Relaxed structures: GeSi2N4

In GeSi2N4, a fraction x of the Ge atoms was replaced by Pb. Every composition used one cell of 14 atoms with 2 of these sites, and the atoms and the lattice relaxed.

PbGeSi4N8 (Pm), relaxed in PBEsol (VASP):
{"group": "Pm", "cell": {"a": 7.878, "b": 3.029, "c": 7.977, "beta": 119.15}, "sites": [["Ge", "1b", 0.8315, 0.5, 0.5789], ["N", "1a", 0.2988, 0, 0.6621], ["N", "1a", 0.3218, 0, 0.293], ["N", "1a", 0.7465, 0, 0.0728], ["N", "1a", 0.9739, 0, 0.6912], ["N", "1b", 0.0416, 0.5, 0.3461], ["N", "1b", 0.3006, 0.5, 0.9751], ["N", "1b", 0.6206, 0.5, 0.6133], ["N", "1b", 0.6627, 0.5, 0.317], ["Pb", "1a", 0.5999, 0, 0.7756], ["Si", "1a", 0.1776, 0, 0.4115], ["Si", "1a", 0.2268, 0, 0.8348], ["Si", "1b", 0.4065, 0.5, 0.2351], ["Si", "1b", 0.7913, 0.5, 0.1934]]}

PbSi2N4 (Pm), relaxed in PBEsol (VASP):
{"group": "Pm", "cell": {"a": 7.611, "b": 3.091, "c": 8.059, "beta": 116.11}, "sites": [["N", "1a", 0.0385, 0, 0.7611], ["N", "1a", 0.2982, 0, 0.3216], ["N", "1a", 0.654, 0, 0.2681], ["N", "1a", 0.789, 0, 0.0005], ["N", "1b", 0.2888, 0.5, 0.659], ["N", "1b", 0.3315, 0.5, 0.0285], ["N", "1b", 0.576, 0.5, 0.5904], ["N", "1b", 0.9962, 0.5, 0.3268], ["Pb", "1a", 0.7429, 0, 0.5567], ["Pb", "1b", 0.5888, 0.5, 0.8655], ["Si", "1a", 0.3987, 0, 0.1628], ["Si", "1a", 0.8684, 0, 0.2392], ["Si", "1b", 0.1602, 0.5, 0.7903], ["Si", "1b", 0.2689, 0.5, 0.4296]]}
